Relaxed structures: VAsBr

Biaxial strain was applied to a sheet of VAsBr in its plane. Positive strain is tensile. Only the atoms relaxed in the strained cells.

A sheet of VAsBr, +1% biaxial strain in its plane, spin-polarized, relaxed in PBEsol (GPAW):
3
Lattice="3.3412 0 0 -1.6706 2.8936 0 0 0 16.3316" pbc="T T F"
As 1.671 0.965 6.532
V 0 0 8.069
Br 1.671 0.965 9.761

A sheet of VAsBr, +2% biaxial strain in its plane, spin-polarized, relaxed in PBEsol (GPAW):
3
Lattice="3.3743 0 0 -1.6871 2.9222 0 0 0 16.3316" pbc="T T F"
As 1.687 0.974 6.547
V 0 0 8.063
Br 1.687 0.974 9.751

A sheet of VAsBr, +3% biaxial strain in its plane, spin-polarized, relaxed in PBEsol (GPAW):
3
Lattice="3.4074 0 0 -1.7037 2.9509 0 0 0 16.3316" pbc="T T F"
As 1.704 0.984 6.561
V 0 0 8.059
Br 1.704 0.984 9.741
